Relaxed structures: MgMnRhPt

In MgMnRhPt, every Rh atom was replaced by Co, Cu or Ir. Each began in the structure of MgMnRhPt, and the atoms and the lattice relaxed within its symmetry.

MgMnRhPt (F-43m), spin-polarized, relaxed in r2SCAN (our DFT code):
{"group": "F-43m", "cell": {"a": 6.171}, "sites": [["Mg", "4a", 0, 0, 0], ["Mn", "4b", 0, 0, 0.5], ["Pt", "4d", 0.25, 0.25, 0.75], ["Rh", "4c", 0.25, 0.25, 0.25]]}

MgMnRhPt (F-43m), spin-polarized, relaxed in LDA (GPAW):
{"group": "F-43m", "cell": {"a": 6.048}, "sites": [["Mg", "4a", 0, 0, 0], ["Mn", "4b", 0, 0, 0.5], ["Pt", "4d", 0.25, 0.25, 0.75], ["Rh", "4c", 0.25, 0.25, 0.25]]}

MgMnRhPt (F-43m), spin-polarized, relaxed in rMS-RPBEl (VASP):
{"group": "F-43m", "cell": {"a": 6.177}, "sites": [["Mg", "4a", 0, 0, 0], ["Mn", "4b", 0, 0, 0.5], ["Pt", "4d", 0.25, 0.25, 0.75], ["Rh", "4c", 0.25, 0.25, 0.25]]}

MgMnRhPt (F-43m), spin-polarized, relaxed in r2SCAN+rVV10 (our DFT code):
{"group": "F-43m", "cell": {"a": 6.147}, "sites": [["Mg", "4a", 0, 0, 0], ["Mn", "4b", 0, 0, 0.5], ["Pt", "4d", 0.25, 0.25, 0.75], ["Rh", "4c", 0.25, 0.25, 0.25]]}

MgMnRhPt (F-43m), spin-polarized, relaxed in HSEsol (our DFT code):
{"group": "F-43m", "cell": {"a": 6.142}, "sites": [["Mg", "4a", 0, 0, 0], ["Mn", "4b", 0, 0, 0.5], ["Pt", "4d", 0.25, 0.25, 0.75], ["Rh", "4c", 0.25, 0.25, 0.25]]}

MgMnRhPt (F-43m), spin-polarized, relaxed in HSE06 (our DFT code):
{"group": "F-43m", "cell": {"a": 6.2}, "sites": [["Mg", "4a", 0, 0, 0], ["Mn", "4b", 0, 0, 0.5], ["Pt", "4d", 0.25, 0.25, 0.75], ["Rh", "4c", 0.25, 0.25, 0.25]]}

MgMnCoPt (F-43m), spin-polarized, relaxed in LDA (GPAW):
{"group": "F-43m", "cell": {"a": 5.907}, "sites": [["Co", "4c", 0.25, 0.25, 0.25], ["Mg", "4a", 0, 0, 0], ["Mn", "4b", 0, 0, 0.5], ["Pt", "4d", 0.25, 0.25, 0.75]]}

MgMnCoPt (F-43m), spin-polarized, relaxed in rMS-RPBEl (VASP):
{"group": "F-43m", "cell": {"a": 6.09}, "sites": [["Co", "4c", 0.25, 0.25, 0.25], ["Mg", "4a", 0, 0, 0], ["Mn", "4b", 0, 0, 0.5], ["Pt", "4d", 0.25, 0.25, 0.75]]}

MgMnCoPt (F-43m), spin-polarized, relaxed in r2SCAN+rVV10 (our DFT code):
{"group": "F-43m", "cell": {"a": 6.071}, "sites": [["Co", "4c", 0.25, 0.25, 0.25], ["Mg", "4a", 0, 0, 0], ["Mn", "4b", 0, 0, 0.5], ["Pt", "4d", 0.25, 0.25, 0.75]]}

MgMnCoPt (F-43m), spin-polarized, relaxed in HSE06 (our DFT code):
{"group": "F-43m", "cell": {"a": 6.249}, "sites": [["Co", "4c", 0.25, 0.25, 0.25], ["Mg", "4a", 0, 0, 0], ["Mn", "4b", 0, 0, 0.5], ["Pt", "4d", 0.25, 0.25, 0.75]]}

MgMnCuPt (F-43m), spin-polarized, not the ground state, relaxed in PBEsol (our DFT code):
{"group": "F-43m", "cell": {"a": 6.108}, "sites": [["Cu", "4c", 0.25, 0.25, 0.25], ["Mg", "4a", 0, 0, 0], ["Mn", "4b", 0, 0, 0.5], ["Pt", "4d", 0.25, 0.25, 0.75]]}

MgMnCuPt (F-43m), spin-polarized, not the ground state, relaxed in LDA (GPAW):
{"group": "F-43m", "cell": {"a": 6.027}, "sites": [["Cu", "4c", 0.25, 0.25, 0.25], ["Mg", "4a", 0, 0, 0], ["Mn", "4b", 0, 0, 0.5], ["Pt", "4d", 0.25, 0.25, 0.75]]}

MgMnCuPt (F-43m), spin-polarized, not the ground state, relaxed in rMS-RPBEl (VASP):
{"group": "F-43m", "cell": {"a": 6.191}, "sites": [["Cu", "4c", 0.25, 0.25, 0.25], ["Mg", "4a", 0, 0, 0], ["Mn", "4b", 0, 0, 0.5], ["Pt", "4d", 0.25, 0.25, 0.75]]}

MgMnCuPt (F-43m), spin-polarized, not the ground state, relaxed in r2SCAN+rVV10 (our DFT code):
{"group": "F-43m", "cell": {"a": 6.153}, "sites": [["Cu", "4c", 0.25, 0.25, 0.25], ["Mg", "4a", 0, 0, 0], ["Mn", "4b", 0, 0, 0.5], ["Pt", "4d", 0.25, 0.25, 0.75]]}

MgMnCuPt (F-43m), spin-polarized, not the ground state, relaxed in HSE06 (our DFT code):
{"group": "F-43m", "cell": {"a": 6.255}, "sites": [["Cu", "4c", 0.25, 0.25, 0.25], ["Mg", "4a", 0, 0, 0], ["Mn", "4b", 0, 0, 0.5], ["Pt", "4d", 0.25, 0.25, 0.75]]}

MgMnIrPt (F-43m), spin-polarized, not the ground state, relaxed in PBEsol (our DFT code):
{"group": "F-43m", "cell": {"a": 6.106}, "sites": [["Ir", "4c", 0.25, 0.25, 0.25], ["Mg", "4a", 0, 0, 0], ["Mn", "4b", 0, 0, 0.5], ["Pt", "4d", 0.25, 0.25, 0.75]]}

MgMnIrPt (F-43m), spin-polarized, not the ground state, relaxed in LDA (GPAW):
{"group": "F-43m", "cell": {"a": 6.049}, "sites": [["Ir", "4c", 0.25, 0.25, 0.25], ["Mg", "4a", 0, 0, 0], ["Mn", "4b", 0, 0, 0.5], ["Pt", "4d", 0.25, 0.25, 0.75]]}

MgMnIrPt (F-43m), spin-polarized, not the ground state, relaxed in rMS-RPBEl (VASP):
{"group": "F-43m", "cell": {"a": 6.158}, "sites": [["Ir", "4c", 0.25, 0.25, 0.25], ["Mg", "4a", 0, 0, 0], ["Mn", "4b", 0, 0, 0.5], ["Pt", "4d", 0.25, 0.25, 0.75]]}

MgMnIrPt (F-43m), spin-polarized, not the ground state, relaxed in r2SCAN+rVV10 (our DFT code):
{"group": "F-43m", "cell": {"a": 6.145}, "sites": [["Ir", "4c", 0.25, 0.25, 0.25], ["Mg", "4a", 0, 0, 0], ["Mn", "4b", 0, 0, 0.5], ["Pt", "4d", 0.25, 0.25, 0.75]]}

MgMnIrPt (F-43m), spin-polarized, not the ground state, relaxed in HSEsol (our DFT code):
{"group": "F-43m", "cell": {"a": 6.141}, "sites": [["Ir", "4c", 0.25, 0.25, 0.25], ["Mg", "4a", 0, 0, 0], ["Mn", "4b", 0, 0, 0.5], ["Pt", "4d", 0.25, 0.25, 0.75]]}

MgMnIrPt (F-43m), spin-polarized, not the ground state, relaxed in HSE06 (our DFT code):
{"group": "F-43m", "cell": {"a": 6.196}, "sites": [["Ir", "4c", 0.25, 0.25, 0.25], ["Mg", "4a", 0, 0, 0], ["Mn", "4b", 0, 0, 0.5], ["Pt", "4d", 0.25, 0.25, 0.75]]}

MgMnCoPt (F-43m), held on the lattice of MgMnRhPt, spin-polarized, relaxed in r2SCAN (our DFT code):
{"group": "F-43m", "cell": {"a": 6.171}, "sites": [["Co", "4c", 0.25, 0.25, 0.25], ["Mg", "4a", 0, 0, 0], ["Mn", "4b", 0, 0, 0.5], ["Pt", "4d", 0.25, 0.25, 0.75]]}

MgMnCoPt (F-43m), held on the lattice of MgMnRhPt, spin-polarized, relaxed in PBEsol (our DFT code):
{"group": "F-43m", "cell": {"a": 6.108}, "sites": [["Co", "4c", 0.25, 0.25, 0.25], ["Mg", "4a", 0, 0, 0], ["Mn", "4b", 0, 0, 0.5], ["Pt", "4d", 0.25, 0.25, 0.75]]}

MgMnCoPt (F-43m), held on the lattice of MgMnRhPt, spin-polarized, relaxed in LDA (GPAW):
{"group": "F-43m", "cell": {"a": 6.048}, "sites": [["Co", "4c", 0.25, 0.25, 0.25], ["Mg", "4a", 0, 0, 0], ["Mn", "4b", 0, 0, 0.5], ["Pt", "4d", 0.25, 0.25, 0.75]]}

MgMnCoPt (F-43m), held on the lattice of MgMnRhPt, spin-polarized, relaxed in rMS-RPBEl (VASP):
{"group": "F-43m", "cell": {"a": 6.177}, "sites": [["Co", "4c", 0.25, 0.25, 0.25], ["Mg", "4a", 0, 0, 0], ["Mn", "4b", 0, 0, 0.5], ["Pt", "4d", 0.25, 0.25, 0.75]]}

MgMnCoPt (F-43m), held on the lattice of MgMnRhPt, spin-polarized, relaxed in r2SCAN+rVV10 (our DFT code):
{"group": "F-43m", "cell": {"a": 6.147}, "sites": [["Co", "4c", 0.25, 0.25, 0.25], ["Mg", "4a", 0, 0, 0], ["Mn", "4b", 0, 0, 0.5], ["Pt", "4d", 0.25, 0.25, 0.75]]}

MgMnCoPt (F-43m), held on the lattice of MgMnRhPt, spin-polarized, relaxed in HSE06 (our DFT code):
{"group": "F-43m", "cell": {"a": 6.2}, "sites": [["Co", "4c", 0.25, 0.25, 0.25], ["Mg", "4a", 0, 0, 0], ["Mn", "4b", 0, 0, 0.5], ["Pt", "4d", 0.25, 0.25, 0.75]]}
